Ta2WN3 (P-62m)

Ta2WN3 was derived from Ta2NbN3 (P-62m; itself made from TaN by substitution) by replacing Nb by W.

How was it computed?
PBE: plane-wave DFT, gave the structure
PET-OMAD-S: machine-learned potential, relaxed for itself
r2SCAN: meta-GGA DFT, relaxed for itself

Computing times, on virtual CPUs of a shared Intel Xeon (Granite Rapids) server
Method | k-points | One run
PBE | 9×9×14 | 53 s on 1 CPU
r2SCAN | 9×9×14 | 31 s on 1 CPU
PET-OMAD-S | n/a | under 1 s on 1 CPU
One run is the wall time to compute the 6-atom cell from scratch, at fixed geometry with those k-points, plus any analysis of its bands, orbitals and charges, which differs between methods.

The density of states is a broadened average over interpolated bands, and can be 20% or more from the value at the Fermi level itself.

Where are the atoms?
The crystal is hexagonal (P-62m). Its primitive cell in extended XYZ format, in Å:
6
Lattice="5.1993 0 0 -2.5997 4.5027 0 0 0 2.9122" pbc="T T T"
N 2.008 0 0
N 1.596 2.764 0
N -1.004 1.739 0
W 0 0 0
Ta 0 3.002 1.456
Ta 2.6 1.501 1.456

What does the calculation predict?
Property | PBE | PET-OMAD-S | r2SCAN
Formation energy (eV/atom) | −0.837 | −1.097 | −0.998
Volume per atom (Å³) | 11.36 | 11.06 | 11.20
Bulk modulus (GPa) | 314 | 317 | n/a
Density of states at E_F (states/eV per atom) | 0.50 | n/a | 0.44
Shear modulus (GPa) | 136 | 172 | n/a
Highest phonon at Γ (cm⁻¹) | 649 | 702 | n/a

It has no band gap in PBE, and the states at the Fermi level are mainly W d and Ta d.

What is known of its stability?
At 0 K, PBE finds no imaginary vibration at the zone centre.